Relaxed structures: WRh3

In WRh3, a fraction x of the W atoms was replaced by Mo. Every composition used one cell of 8 atoms with 2 of these sites, and the atoms and the lattice relaxed.

WRh3 (P63/mmc), relaxed in TM (VASP):
{"group": "P6_3/mmc", "cell": {"a": 5.463, "c": 4.353}, "sites": [["Rh", "6h", 0.1666, 0.3332, 0.25], ["W", "2d", "1/3", "2/3", 0.75]]}

MoWRh6 (P-6m2), relaxed in TM (VASP):
{"group": "P-6m2", "cell": {"a": 5.46, "c": 4.35}, "sites": [["Mo", "1b", 0, 0, 0.5], ["Rh", "3j", 0.3327, 0.1664, 0], ["Rh", "3k", 0.5004, 0.0008, 0.5], ["W", "1c", "1/3", "2/3", 0]]}

MoWRh6 (P-6m2), relaxed in HSE06 (our DFT code):
{"group": "P-6m2", "cell": {"a": 5.446, "c": 4.293}, "sites": [["Mo", "1b", 0, 0, 0.5], ["Rh", "3j", 0.3324, 0.1662, 0], ["Rh", "3k", 0.5003, 0.0007, 0.5], ["W", "1c", "1/3", "2/3", 0]]}

MoWRh6 (P-6m2), relaxed in LDA (SIESTA):
{"group": "P-6m2", "cell": {"a": 5.41, "c": 4.309}, "sites": [["Mo", "1b", 0, 0, 0.5], ["Rh", "3j", 0.3326, 0.1663, 0], ["Rh", "3k", 0.5003, 0.0006, 0.5], ["W", "1c", "1/3", "2/3", 0]]}

MoRh3 (P63/mmc), relaxed in r2SCAN (our DFT code):
{"group": "P6_3/mmc", "cell": {"a": 5.461, "c": 4.336}, "sites": [["Mo", "2d", "1/3", "2/3", 0.75], ["Rh", "6h", 0.1669, 0.3338, 0.25]]}

MoRh3 (P63/mmc), relaxed in TM (VASP):
{"group": "P6_3/mmc", "cell": {"a": 5.457, "c": 4.346}, "sites": [["Mo", "2d", "1/3", "2/3", 0.75], ["Rh", "6h", 0.1666, 0.3332, 0.25]]}

MoRh3 (P63/mmc), relaxed in HSE06 (our DFT code):
{"group": "P6_3/mmc", "cell": {"a": 5.438, "c": 4.292}, "sites": [["Mo", "2d", "1/3", "2/3", 0.75], ["Rh", "6h", 0.1667, 0.3334, 0.25]]}

MoRh3 (P63/mmc), relaxed in LDA (SIESTA):
{"group": "P6_3/mmc", "cell": {"a": 5.408, "c": 4.306}, "sites": [["Mo", "2d", "1/3", "2/3", 0.75], ["Rh", "6h", 0.1666, 0.3333, 0.25]]}
